Relaxed structures: IrPtSi2

Biaxial strain was applied to IrPtSi2 in the (001) plane. Positive strain is tensile. Indices refer to the conventional cell of the ordered crystal (P21/m). The atoms and the rest of the lattice relaxed, so that the only stress is the imposed one.

IrPtSi2 (P21/m), -1.5% biaxial strain in the (001) plane, relaxed in PBE (VASP):
{"group": "P2_1/m", "cell": {"a": 5.391, "b": 3.526, "c": 6.174, "beta": 90.59}, "sites": [["Ir", "2e", 0.499, 0.25, 0.2991], ["Pt", "2e", 0.0012, 0.75, 0.7979], ["Si", "2e", 0.1934, 0.25, 0.5797], ["Si", "2e", 0.3319, 0.75, 0.0754]]}

IrPtSi2 (P21/m), -0.75% biaxial strain in the (001) plane, relaxed in PBE (VASP):
{"group": "P2_1/m", "cell": {"a": 5.432, "b": 3.553, "c": 6.134, "beta": 90.63}, "sites": [["Ir", "2e", 0.4985, 0.25, 0.2993], ["Pt", "2e", 0.0018, 0.75, 0.7979], ["Si", "2e", 0.1935, 0.25, 0.581], ["Si", "2e", 0.3325, 0.75, 0.0765]]}

IrPtSi2 (P21/m), +0.75% biaxial strain in the (001) plane, relaxed in PBE (VASP):
{"group": "P2_1/m", "cell": {"a": 5.514, "b": 3.606, "c": 6.057, "beta": 90.68}, "sites": [["Ir", "2e", 0.4971, 0.25, 0.2997], ["Pt", "2e", 0.0036, 0.75, 0.7979], ["Si", "2e", 0.1938, 0.25, 0.5833], ["Si", "2e", 0.3338, 0.75, 0.0786]]}

IrPtSi2 (P21/m), +1.5% biaxial strain in the (001) plane, relaxed in PBE (VASP):
{"group": "P2_1/m", "cell": {"a": 5.555, "b": 3.633, "c": 6.019, "beta": 90.72}, "sites": [["Ir", "2e", 0.4962, 0.25, 0.3], ["Pt", "2e", 0.0048, 0.75, 0.798], ["Si", "2e", 0.1939, 0.25, 0.5845], ["Si", "2e", 0.3346, 0.75, 0.0796]]}

IrPtSi2 (P21/m), +1.5% biaxial strain in the (001) plane, other dimensions held, relaxed in PBE (VASP):
{"group": "P2_1/m", "cell": {"a": 5.555, "b": 3.633, "c": 6.095, "beta": 90.66}, "sites": [["Ir", "2e", 0.495, 0.25, 0.2988], ["Pt", "2e", 0.006, 0.75, 0.7967], ["Si", "2e", 0.1953, 0.25, 0.5835], ["Si", "2e", 0.3335, 0.75, 0.0786]]}
